Relaxed structures: GeSi2O6

The amount of Al in GeSi2O6 was varied, by putting it in place of one Si atom in cells of 36 and 18 atoms. In each cell the atoms and the lattice relaxed.

Al substituting for Si in GeSi2O6 (C2), 12.5% Al, spin-polarized, relaxed in PBE (GPAW):
36
Lattice="0.0062 5.0514 5.5981 0.0716 -5.065 5.6101 8.8501 -0.0575 0.061" pbc="T T T"
O 3.866 -0.833 1.481
O 1.321 -1.307 2.219
O 5.795 1.176 2.202
Ge 0.056 -2.386 2.836
Ge 4.487 0.157 2.816
O 3.209 1.199 3.418
O 7.647 -1.377 3.523
O 0.664 -3.438 4.124
O 5.073 -0.905 4.108
O 0.45 1.618 4.093
Si 2.115 -3.93 4.724
Si 6.523 -1.366 4.726
Al 2.016 1.114 4.72
Si 6.481 3.686 4.711
O 1.854 4.686 5.347
O 6.32 -2.867 5.357
O 1.867 -0.51 5.365
O 6.338 2.198 5.384
O 6.999 -0.336 5.915
O 6.989 4.733 5.871
O 2.629 -2.962 5.955
O 2.555 2.19 6
Si 6.88 -3.886 6.517
Si 2.434 -1.447 6.567
Si 6.834 1.161 6.56
Si 2.397 3.707 6.559
O 8.351 -3.372 7.043
O 3.902 -0.939 7.12
O 8.3 1.614 7.162
O 1.38 -1.383 7.838
O 5.737 1.166 7.792
Ge 4.484 0.095 8.434
Ge 8.874 -2.447 8.463
O 7.611 -1.354 9.056
O 3.22 1.141 9.098
O 5.076 -0.934 9.749

Al substituting for Si in GeSi2O6 (C2), 25% Al, spin-polarized, relaxed in PBE (GPAW):
18
Lattice="0.0667 -5.1173 0.0161 -4.4611 2.6174 -0.0703 -0.1583 0.0365 -11.5" pbc="T T T"
O -2.076 -0.236 -11.329
Si -2.231 1.252 -10.661
O -0.682 -3.376 -10.123
O -3.256 1.231 -9.378
Ge -0.118 -2.424 -8.731
O -1.358 -1.372 -8.068
O -4.048 -0.882 -7.511
Al -2.507 -1.264 -6.742
O -2.669 -2.7 -5.742
O -2.011 -0.056 -5.566
Si -2.049 -3.79 -4.703
O -0.544 -3.349 -4.186
O -3.068 1.2 -3.377
Ge -4.408 0.166 -2.852
O -1.21 -1.393 -2.143
O -3.821 -0.962 -1.623
Si -2.365 -1.368 -0.966
O -2.552 -2.847 -0.285
